Computed properties of In5Ga2As3Sb4 (R3m)

The starting structure is that of InSb (F-43m), with 2/7 of the In replaced by Ga and 3/7 of the Sb replaced by As in one ordered arrangement.

How was it computed?
r2SCAN: meta-GGA DFT, gave the structure
PBEsol: plane-wave DFT, relaxed for itself

Computing times, on virtual CPUs of a shared AMD EPYC server
Method | k-points | One run
r2SCAN | 8×8×8 | 2.8 min on 4 CPUs
PBEsol | 8×8×8 | 4.1 min on 2 CPUs
r2SCAN+SOC | 8×8×8 | 2.9 min on 8 CPUs
HSE06 | 5×5×5 | 76 s on 12 CPUs
LC-ωPBE | 5×5×5 | 2.2 min on 12 CPUs
One run is the wall time to compute the 14-atom cell from scratch, at fixed geometry with those k-points, plus any analysis of its bands, orbitals and charges, which differs between methods.

For the thermal conductivity, force constants were fitted to randomly displaced supercells, with k-meshes of their own, for the phonons' Boltzmann equation with three-phonon, four-phonon and isotope scattering. The crystal is perfect, ordered and at its 0 K volume, and conduction and scattering by electrons are left out. With r2SCAN or PBEsol, half of about 90 measured crystals came within a fifth and nine in ten within a factor of 2, not counting the softest and most anharmonic, for which no value is given. Where a gap was too narrow for Born charges, long-range dipole forces are left out, which in tests changed a value by up to about 10%. A random alloy can conduct several times less than an ordered one, and tens of times less if its masses differ widely. A learned potential lacks long-range dipole forces, and is typically 10 to 25% from DFT.

What does the calculation predict?
Property | r2SCAN | PBEsol
Formation energy (eV/atom) | −0.261 | −0.103
Volume per atom (Å³) | 30.58 | 30.17
Mean lattice thermal conductivity at 300 K (W/(m K)) | 7.90 | 6.29
Bulk modulus (GPa) | n/a | 49

It has no band gap in r2SCAN. LC-ωPBE typically makes a semiconductor's gap 4.5 eV too wide. The hybrid LC-ωPBE in a DFT program disagrees on the band gap, giving 3.13 eV.

What is known of its stability?
At 0 K, r2SCAN finds no imaginary vibration at the zone centre.

Where are the atoms?
The crystal is trigonal (R3m). Its primitive cell in extended XYZ format, in Å:
14
Lattice="-4.4179 0 0 2.209 -3.826 0 2.209 1.2754 25.3252" pbc="T T T"
Ga 0 0 10.989
Ga 0 -2.551 3.582
As 2.209 -1.275 15.161
As 0 -2.551 11.665
As 0 -2.551 1.119
In 0 0 0.279
In 0 0 21.69
In 2.209 -1.275 17.795
In 0 -2.551 14.321
In -2.209 -1.275 7.263
Sb 0 -2.551 22.772
Sb 0 0 18.879
Sb 0 0 8.333
Sb -2.209 -1.275 4.435